Relaxed structures: Al3GaN4

One point defect at a time was put into Al3GaN4: Ga vacancy; Al vacancy; N interstitial. The perfect cell has 32 atoms. Its lattice was held, and the atoms relaxed.

A neutral Ga vacancy in Al3GaN4 (Pm-3m), 32-atom cell, spin-polarized, relaxed in PBEsol (VASP):
{"group": "Im-3m", "cell": {"a": 8.19}, "sites": [["Al", "24h", 0, 0.2452, 0.2452], ["Ga", "6b", 0, 0, 0.5], ["N", "8c", 0.25, 0.25, 0.25], ["N", "12d", 0, 0.25, 0.5], ["N", "12e", 0, 0, 0.2576]]}

A neutral N interstitial in Al3GaN4 (Pm-3m), 32-atom cell, spin-polarized, relaxed in PBEsol (VASP):
{"group": "R-3m", "cell": {"a": 11.582, "c": 7.093}, "sites": [["Al", "18g", 0, 0.2509, 0.5], ["Al", "18h", 0.0877, 0.1753, 0.1808], ["Ga", "3b", 0, 0, 0.5], ["Ga", "9d", 0, 0.5, 0.5], ["N", "6c", 0, 0, 0.0938], ["N", "9e", 0, 0.5, 0], ["N", "18f", 0, 0.2479, 0], ["N", "18h", 0.087, 0.1739, 0.6543]]}
